Relaxed structures: Bi2Si3O9

In Bi2Si3O9, every Bi atom was replaced by As, Sb or La. Each began in the structure of Bi2Si3O9, and the atoms and the lattice relaxed within its symmetry.

Bi2Si3O9 (P63/m), relaxed in PBE+D3(BJ) (VASP):
{"group": "P6_3/m", "cell": {"a": 6.835, "c": 9.594}, "sites": [["Bi", "4f", "1/3", "2/3", 0.0271], ["O", "6h", 0.0546, 0.8058, 0.25], ["O", "12i", 0.0728, 0.658, 0.6084], ["Si", "6h", 0.0629, 0.7829, 0.75]]}

Sb2Si3O9 (P63/m), relaxed in PBE+D3(BJ) (VASP):
{"group": "P6_3/m", "cell": {"a": 6.887, "c": 9.283}, "sites": [["O", "6h", 0.0641, 0.8154, 0.25], ["O", "12i", 0.094, 0.6732, 0.6044], ["Sb", "4f", "1/3", "2/3", 0.0185], ["Si", "6h", 0.0731, 0.7927, 0.75]]}

La2Si3O9 (P63/m), relaxed in PBE+D3(BJ) (VASP):
{"group": "P6_3/m", "cell": {"a": 6.788, "c": 10.187}, "sites": [["La", "4f", "1/3", "2/3", 0.026], ["O", "6h", 0.0329, 0.7911, 0.25], ["O", "12i", 0.0403, 0.6338, 0.6166], ["Si", "6h", 0.0386, 0.7643, 0.75]]}
